Relaxed structures: Si2GeN4

In Si2GeN4, one Ge atom in 4 (site 2 of 4) was replaced by Ga, In or Sb. All runs used one cell of 28 atoms, in which the atoms and the lattice relaxed.

Si2GeN4 (P1), relaxed in PBE (Quantum ESPRESSO):
28
Lattice="-0.0205 -0.028 -5.7719 3.9756 -6.8832 -0.0193 -4.0086 -6.9023 -0.0476" pbc="T T T"
N 0.044 -9.185 -5.009
Si 1.366 -10.274 -4.671
Ge -1.653 -9.863 -4.712
Si 0.209 -7.485 -4.675
N -1.21 -11.668 -4.487
N -1.264 -2.289 -4.468
N -1.455 -7.001 -4.405
N 1.042 -7.202 -3.178
N 1.145 -11.076 -3.094
N -2.319 -9.27 -3.066
Si -0.341 -12.035 -3.001
Ge 2.664 -8.051 -3.01
Si -2.314 -7.519 -2.975
N -3.924 -6.854 -2.99
N -0.056 -4.517 -2.103
Ge 0.222 -6.315 -1.801
Si -1.664 -3.914 -1.765
Si 1.35 -3.539 -1.766
N -1.505 -6.922 -1.587
N 2.641 -4.753 -1.562
N 2.679 -9.111 -1.516
N 1.149 -2.666 -0.255
N -2.288 -4.471 -0.21
N 3.869 -6.94 -0.077
N 1.05 -6.546 -0.146
Ge -2.374 -6.323 -0.078
Si 2.601 -5.744 -0.075
Si -0.36 -1.784 -0.1

Ga substituting for Ge (site 2 of 4) in Si2GeN4 (P1), 1 in 4, spin-polarized, relaxed in PBE (Quantum ESPRESSO):
28
Lattice="-0.0186 -0.0374 -5.7729 3.9965 -6.9067 -0.0317 -4.0287 -6.9253 -0.0573" pbc="T T T"
N 0.056 -9.222 -5.021
Si 1.384 -10.32 -4.69
Ge -1.651 -9.902 -4.73
Si 0.222 -7.506 -4.693
N -1.192 -11.703 -4.507
N -1.249 -2.329 -4.471
N -1.468 -7.05 -4.429
N 1.048 -7.284 -3.202
N 1.155 -11.115 -3.109
N -2.316 -9.308 -3.084
Si -0.34 -12.067 -3.013
Ge 2.664 -8.091 -3.038
Si -2.325 -7.556 -2.987
N -3.956 -6.883 -3.015
N -0.063 -4.486 -2.124
Ga 0.225 -6.343 -1.804
Si -1.66 -3.922 -1.776
Si 1.354 -3.561 -1.78
N -1.571 -6.94 -1.603
N 2.662 -4.768 -1.566
N 2.684 -9.128 -1.523
N 1.159 -2.682 -0.263
N -2.297 -4.48 -0.218
N 3.887 -6.963 -0.075
N 1.074 -6.56 -0.106
Ge -2.383 -6.34 -0.099
Si 2.591 -5.767 -0.072
Si -0.355 -1.799 -0.102

In substituting for Ge (site 2 of 4) in Si2GeN4 (P1), 1 in 4, spin-polarized, relaxed in PBE (Quantum ESPRESSO):
28
Lattice="-0.0145 -0.082 -5.8273 4.0203 -6.9539 -0.0878 -4.0525 -6.9729 -0.1078" pbc="T T T"
N 1.108 -6.679 -5.876
Si 2.614 -5.883 -5.901
N 0.053 -9.355 -5.18
Si 1.393 -10.44 -4.809
Ge -1.662 -10.002 -4.845
Si 0.215 -7.66 -4.816
N -1.197 -11.809 -4.617
N -1.228 -2.432 -4.553
N -1.457 -7.135 -4.521
N 1.107 -7.514 -3.367
N 1.145 -11.201 -3.201
N -2.301 -9.375 -3.188
Ge 2.753 -8.224 -3.185
Si -0.349 -12.173 -3.117
Si -2.348 -7.619 -3.079
N -3.983 -6.95 -3.113
N -0.094 -4.376 -2.197
In 0.281 -6.379 -1.935
Si -1.705 -3.917 -1.793
Si 1.371 -3.551 -1.807
N -1.669 -7.019 -1.657
N 2.672 -9.162 -1.597
N 2.649 -4.824 -1.611
N 1.174 -2.678 -0.288
N -2.322 -4.515 -0.239
N 3.904 -7.01 -0.11
Ge -2.411 -6.388 -0.139
Si -0.357 -1.803 -0.127

Sb substituting for Ge (site 2 of 4) in Si2GeN4 (P1), 1 in 4, spin-polarized, relaxed in PBE (Quantum ESPRESSO):
28
Lattice="-0.0238 -0.1105 -5.8392 3.9982 -7.0211 -0.115 -3.9782 -7.01 -0.1485" pbc="T T T"
Si 2.603 -5.962 -5.92
N 0.064 -9.499 -5.333
Si 1.408 -10.543 -4.865
Ge -1.626 -10.11 -4.888
Si 0.215 -7.818 -4.911
N -1.214 -11.944 -4.646
N -1.414 -7.213 -4.594
N -1.192 -2.47 -4.569
N 0.99 -7.876 -3.394
N 1.16 -11.298 -3.252
Si -0.312 -12.293 -3.166
N -2.222 -9.422 -3.226
Ge 2.735 -8.333 -3.22
Si -2.281 -7.661 -3.135
N -3.916 -6.999 -3.13
Sb 0.403 -6.373 -2.082
N -0.085 -4.375 -2.142
Si -1.707 -3.906 -1.787
Si 1.387 -3.532 -1.787
N -1.52 -6.993 -1.74
N 2.666 -9.234 -1.614
N 2.642 -4.841 -1.597
N 1.189 -2.65 -0.289
Ge -2.336 -6.409 -0.19
N -2.29 -4.543 -0.246
N 3.89 -7.061 -0.147
N 1.092 -6.659 -0.137
Si -0.345 -1.788 -0.134
